Relaxed structures: WP

Hydrostatic pressure was applied to WP. The atoms and the lattice relaxed at each pressure.

WP (Pnma), at 3 GPa, relaxed in PBE:
{"group": "Pnma", "cell": {"a": 5.724, "b": 3.248, "c": 6.239}, "sites": [["P", "4c", 0.1829, 0.25, 0.0654], ["W", "4c", 0.0136, 0.25, 0.6882]]}

WP (Pnma), at 6 GPa, relaxed in PBE:
{"group": "Pnma", "cell": {"a": 5.696, "b": 3.229, "c": 6.228}, "sites": [["P", "4c", 0.1817, 0.25, 0.0648], ["W", "4c", 0.0135, 0.25, 0.6883]]}

WP (Pnma), at 12 GPa, relaxed in PBE:
{"group": "Pnma", "cell": {"a": 5.648, "b": 3.193, "c": 6.205}, "sites": [["P", "4c", 0.1796, 0.25, 0.0636], ["W", "4c", 0.0132, 0.25, 0.6884]]}
